Relaxed structures: Ni2GaSb

Films of Ni2GaSb with (100) faces were cut to different thicknesses. Each has the bulk's composition, and bare surfaces. Indices refer to the conventional cell of the ordered crystal (Pmn21). The in-plane lattice was held at the bulk's, and all atoms relaxed.

The (100) surface of Ni2GaSb (Pmn21), 3.7 Å film, relaxed in PBEsol (GPAW):
8
Lattice="5.5317 0 0 0 5.8701 0 0 0 14.8265" pbc="T T F"
Sb 0 0 5.928
Ga 2.766 2.935 6.22
Ni 1.356 1.468 7.414
Ni 4.176 1.467 7.413
Ni 1.356 4.402 7.413
Ni 4.176 4.403 7.413
Ga 2.766 0 8.607
Sb 0 2.935 8.898

The (100) surface of Ni2GaSb (Pmn21), 5.5 Å film, relaxed in PBEsol (GPAW):
12
Lattice="5.5317 0 0 0 5.8701 0 0 0 16.653" pbc="T T F"
Sb 5.211 0.498 6.308
Ni 4.123 4.108 6.634
Ga 2.435 2.461 6.728
Ni 1.56 4.735 6.656
Ni 1.266 1.044 8.327
Ni 4.121 1.689 8.327
Sb 0.262 3.49 8.327
Ga 3.102 5.394 8.327
Ga 2.435 2.461 9.925
Ni 4.123 4.108 10.019
Ni 1.56 4.735 9.997
Sb 5.211 0.498 10.345

The (100) surface of Ni2GaSb (Pmn21), 7.3 Å film, relaxed in PBEsol (GPAW):
16
Lattice="5.5317 0 0 0 5.8701 0 0 0 18.4795" pbc="T T F"
Sb 0 0.605 5.977
Ga 2.766 2.652 6.824
Ni 1.494 4.681 6.793
Ni 4.037 4.681 6.793
Ni 1.35 1.17 8.061
Ni 4.182 1.17 8.061
Sb 0 3.354 8.273
Ga 2.766 5.168 8.725
Ga 2.766 2.233 9.754
Sb 0 0.419 10.207
Ni 1.35 4.105 10.418
Ni 4.182 4.105 10.418
Ni 1.494 1.746 11.686
Ni 4.037 1.746 11.686
Ga 2.766 5.587 11.656
Sb 0 3.54 12.503
